Relaxed structures: PdTe2

Hydrostatic pressure was applied to PdTe2. The atoms and the lattice relaxed at each pressure.

PdTe2 (P-3m1), relaxed in revPBE (SIESTA):
{"group": "P-3m1", "cell": {"a": 4.127, "c": 5.339}, "sites": [["Pd", "1a", 0, 0, 0], ["Te", "2d", "1/3", "2/3", 0.2623]]}

PdTe2 (P-3m1), at 0.5 GPa, relaxed in PBEsol (VASP):
{"group": "P-3m1", "cell": {"a": 4.032, "c": 5.054}, "sites": [["Pd", "1a", 0, 0, 0], ["Te", "2d", "1/3", "2/3", 0.2682]]}

PdTe2 (P-3m1), at 0.5 GPa, relaxed in PBE (ABINIT):
{"group": "P-3m1", "cell": {"a": 4.098, "c": 5.191}, "sites": [["Pd", "1a", 0, 0, 0], ["Te", "2d", "1/3", "2/3", 0.2647]]}

PdTe2 (P-3m1), at 1 GPa, relaxed in PBEsol (VASP):
{"group": "P-3m1", "cell": {"a": 4.026, "c": 5.035}, "sites": [["Pd", "1a", 0, 0, 0], ["Te", "2d", "1/3", "2/3", 0.2693]]}

PdTe2 (P-3m1), at 1 GPa, relaxed in PBE (ABINIT):
{"group": "P-3m1", "cell": {"a": 4.09, "c": 5.166}, "sites": [["Pd", "1a", 0, 0, 0], ["Te", "2d", "1/3", "2/3", 0.2661]]}

PdTe2 (P-3m1), at 2 GPa, relaxed in PBEsol (VASP):
{"group": "P-3m1", "cell": {"a": 4.014, "c": 4.998}, "sites": [["Pd", "1a", 0, 0, 0], ["Te", "2d", "1/3", "2/3", 0.2712]]}

PdTe2 (P-3m1), at 2 GPa, relaxed in PBE (ABINIT):
{"group": "P-3m1", "cell": {"a": 4.075, "c": 5.119}, "sites": [["Pd", "1a", 0, 0, 0], ["Te", "2d", "1/3", "2/3", 0.2687]]}

PdTe2 (P-3m1), at 2 GPa, relaxed in SCAN (VASP):
{"group": "P-3m1", "cell": {"a": 4.02, "c": 4.987}, "sites": [["Pd", "1a", 0, 0, 0], ["Te", "2d", "1/3", "2/3", 0.2721]]}

PdTe2 (P-3m1), at 2 GPa, relaxed in revPBE (SIESTA):
{"group": "P-3m1", "cell": {"a": 4.089, "c": 5.25}, "sites": [["Pd", "1a", 0, 0, 0], ["Te", "2d", "1/3", "2/3", 0.2678]]}
